Relaxed structures: Bi2O2S

Biaxial strain was applied to Bi2O2S in the (0001) plane. Positive strain is tensile. Indices refer to the conventional cell of the ordered crystal (P-3m1). The atoms and the rest of the lattice relaxed, so that the only stress is the imposed one.

Bi2O2S (P-3m1), relaxed in HSE06 (VASP):
{"group": "P-3m1", "cell": {"a": 3.953, "c": 6.768}, "sites": [["Bi", "2d", "1/3", "2/3", 0.2787], ["O", "2d", "1/3", "2/3", 0.6205], ["S", "1a", 0, 0, 0]]}

Bi2O2S (P-3m1), relaxed in AM05 (VASP):
{"group": "P-3m1", "cell": {"a": 3.944, "c": 6.763}, "sites": [["Bi", "2d", "1/3", "2/3", 0.2769], ["O", "2d", "1/3", "2/3", 0.6221], ["S", "1a", 0, 0, 0]]}

Bi2O2S (P-3m1), -2% biaxial strain in the (0001) plane, relaxed in HSE06 (VASP):
{"group": "P-3m1", "cell": {"a": 3.874, "c": 6.904}, "sites": [["Bi", "2d", "1/3", "2/3", 0.2779], ["O", "2d", "1/3", "2/3", 0.6192], ["S", "1a", 0, 0, 0]]}

Bi2O2S (P-3m1), -2% biaxial strain in the (0001) plane, relaxed in PBEsol (Quantum ESPRESSO):
{"group": "P-3m1", "cell": {"a": 3.865, "c": 6.91}, "sites": [["Bi", "2d", "1/3", "2/3", 0.2757], ["O", "2d", "1/3", "2/3", 0.62], ["S", "1a", 0, 0, 0]]}

Bi2O2S (P-3m1), -2% biaxial strain in the (0001) plane, relaxed in r2SCAN (VASP):
{"group": "P-3m1", "cell": {"a": 3.886, "c": 6.939}, "sites": [["Bi", "2d", "1/3", "2/3", 0.2775], ["O", "2d", "1/3", "2/3", 0.6192], ["S", "1a", 0, 0, 0]]}

Bi2O2S (P-3m1), -2% biaxial strain in the (0001) plane, relaxed in AM05 (VASP):
{"group": "P-3m1", "cell": {"a": 3.866, "c": 6.904}, "sites": [["Bi", "2d", "1/3", "2/3", 0.2762], ["O", "2d", "1/3", "2/3", 0.6199], ["S", "1a", 0, 0, 0]]}

Bi2O2S (P-3m1), -2% biaxial strain in the (0001) plane, relaxed in SOGGA11 (VASP):
{"group": "P-3m1", "cell": {"a": 3.876, "c": 6.897}, "sites": [["Bi", "2d", "1/3", "2/3", 0.2736], ["O", "2d", "1/3", "2/3", 0.6201], ["S", "1a", 0, 0, 0]]}

Bi2O2S (P-3m1), -1% biaxial strain in the (0001) plane, relaxed in HSE06 (VASP):
{"group": "P-3m1", "cell": {"a": 3.914, "c": 6.835}, "sites": [["Bi", "2d", "1/3", "2/3", 0.2784], ["O", "2d", "1/3", "2/3", 0.6198], ["S", "1a", 0, 0, 0]]}

Bi2O2S (P-3m1), -1% biaxial strain in the (0001) plane, relaxed in PBEsol (Quantum ESPRESSO):
{"group": "P-3m1", "cell": {"a": 3.905, "c": 6.838}, "sites": [["Bi", "2d", "1/3", "2/3", 0.2762], ["O", "2d", "1/3", "2/3", 0.6211], ["S", "1a", 0, 0, 0]]}

Bi2O2S (P-3m1), -1% biaxial strain in the (0001) plane, relaxed in r2SCAN (VASP):
{"group": "P-3m1", "cell": {"a": 3.925, "c": 6.869}, "sites": [["Bi", "2d", "1/3", "2/3", 0.278], ["O", "2d", "1/3", "2/3", 0.62], ["S", "1a", 0, 0, 0]]}

Bi2O2S (P-3m1), -1% biaxial strain in the (0001) plane, relaxed in AM05 (VASP):
{"group": "P-3m1", "cell": {"a": 3.905, "c": 6.833}, "sites": [["Bi", "2d", "1/3", "2/3", 0.2766], ["O", "2d", "1/3", "2/3", 0.621], ["S", "1a", 0, 0, 0]]}

Bi2O2S (P-3m1), -1% biaxial strain in the (0001) plane, relaxed in SOGGA11 (VASP):
{"group": "P-3m1", "cell": {"a": 3.916, "c": 6.822}, "sites": [["Bi", "2d", "1/3", "2/3", 0.2742], ["O", "2d", "1/3", "2/3", 0.621], ["S", "1a", 0, 0, 0]]}

Bi2O2S (P-3m1), +1% biaxial strain in the (0001) plane, relaxed in HSE06 (VASP):
{"group": "P-3m1", "cell": {"a": 3.993, "c": 6.701}, "sites": [["Bi", "2d", "1/3", "2/3", 0.2789], ["O", "2d", "1/3", "2/3", 0.6211], ["S", "1a", 0, 0, 0]]}

Bi2O2S (P-3m1), +1% biaxial strain in the (0001) plane, relaxed in PBEsol (Quantum ESPRESSO):
{"group": "P-3m1", "cell": {"a": 3.983, "c": 6.697}, "sites": [["Bi", "2d", "1/3", "2/3", 0.2765], ["O", "2d", "1/3", "2/3", 0.6234], ["S", "1a", 0, 0, 0]]}

Bi2O2S (P-3m1), +1% biaxial strain in the (0001) plane, relaxed in r2SCAN (VASP):
{"group": "P-3m1", "cell": {"a": 4.005, "c": 6.733}, "sites": [["Bi", "2d", "1/3", "2/3", 0.2784], ["O", "2d", "1/3", "2/3", 0.6216], ["S", "1a", 0, 0, 0]]}

Bi2O2S (P-3m1), +1% biaxial strain in the (0001) plane, relaxed in AM05 (VASP):
{"group": "P-3m1", "cell": {"a": 3.984, "c": 6.695}, "sites": [["Bi", "2d", "1/3", "2/3", 0.2771], ["O", "2d", "1/3", "2/3", 0.6232], ["S", "1a", 0, 0, 0]]}

Bi2O2S (P-3m1), +1% biaxial strain in the (0001) plane, relaxed in SOGGA11 (VASP):
{"group": "P-3m1", "cell": {"a": 3.995, "c": 6.678}, "sites": [["Bi", "2d", "1/3", "2/3", 0.2749], ["O", "2d", "1/3", "2/3", 0.6228], ["S", "1a", 0, 0, 0]]}

Bi2O2S (P-3m1), +2% biaxial strain in the (0001) plane, relaxed in HSE06 (VASP):
{"group": "P-3m1", "cell": {"a": 4.032, "c": 6.635}, "sites": [["Bi", "2d", "1/3", "2/3", 0.279], ["O", "2d", "1/3", "2/3", 0.6218], ["S", "1a", 0, 0, 0]]}

Bi2O2S (P-3m1), +2% biaxial strain in the (0001) plane, relaxed in PBEsol (Quantum ESPRESSO):
{"group": "P-3m1", "cell": {"a": 4.023, "c": 6.628}, "sites": [["Bi", "2d", "1/3", "2/3", 0.2766], ["O", "2d", "1/3", "2/3", 0.6245], ["S", "1a", 0, 0, 0]]}

Bi2O2S (P-3m1), +2% biaxial strain in the (0001) plane, relaxed in r2SCAN (VASP):
{"group": "P-3m1", "cell": {"a": 4.044, "c": 6.665}, "sites": [["Bi", "2d", "1/3", "2/3", 0.2785], ["O", "2d", "1/3", "2/3", 0.6225], ["S", "1a", 0, 0, 0]]}

Bi2O2S (P-3m1), +2% biaxial strain in the (0001) plane, relaxed in AM05 (VASP):
{"group": "P-3m1", "cell": {"a": 4.023, "c": 6.627}, "sites": [["Bi", "2d", "1/3", "2/3", 0.2771], ["O", "2d", "1/3", "2/3", 0.6244], ["S", "1a", 0, 0, 0]]}

Bi2O2S (P-3m1), +2% biaxial strain in the (0001) plane, relaxed in SOGGA11 (VASP):
{"group": "P-3m1", "cell": {"a": 4.034, "c": 6.608}, "sites": [["Bi", "2d", "1/3", "2/3", 0.2749], ["O", "2d", "1/3", "2/3", 0.6238], ["S", "1a", 0, 0, 0]]}

Bi2O2S (P-3m1), +2% biaxial strain in the (0001) plane, other dimensions held, relaxed in HSE06 (VASP):
{"group": "P-3m1", "cell": {"a": 4.032, "c": 6.768}, "sites": [["Bi", "2d", "1/3", "2/3", 0.2806], ["O", "2d", "1/3", "2/3", 0.6199], ["S", "1a", 0, 0, 0]]}

Bi2O2S (P-3m1), +2% biaxial strain in the (0001) plane, other dimensions held, relaxed in PBEsol (Quantum ESPRESSO):
{"group": "P-3m1", "cell": {"a": 4.023, "c": 6.768}, "sites": [["Bi", "2d", "1/3", "2/3", 0.2782], ["O", "2d", "1/3", "2/3", 0.6224], ["S", "1a", 0, 0, 0]]}

Bi2O2S (P-3m1), +2% biaxial strain in the (0001) plane, other dimensions held, relaxed in r2SCAN (VASP):
{"group": "P-3m1", "cell": {"a": 4.044, "c": 6.8}, "sites": [["Bi", "2d", "1/3", "2/3", 0.2801], ["O", "2d", "1/3", "2/3", 0.6205], ["S", "1a", 0, 0, 0]]}

Bi2O2S (P-3m1), +2% biaxial strain in the (0001) plane, other dimensions held, relaxed in AM05 (VASP):
{"group": "P-3m1", "cell": {"a": 4.023, "c": 6.764}, "sites": [["Bi", "2d", "1/3", "2/3", 0.2788], ["O", "2d", "1/3", "2/3", 0.6222], ["S", "1a", 0, 0, 0]]}

Bi2O2S (P-3m1), +2% biaxial strain in the (0001) plane, other dimensions held, relaxed in SOGGA11 (VASP):
{"group": "P-3m1", "cell": {"a": 4.034, "c": 6.75}, "sites": [["Bi", "2d", "1/3", "2/3", 0.2765], ["O", "2d", "1/3", "2/3", 0.6218], ["S", "1a", 0, 0, 0]]}
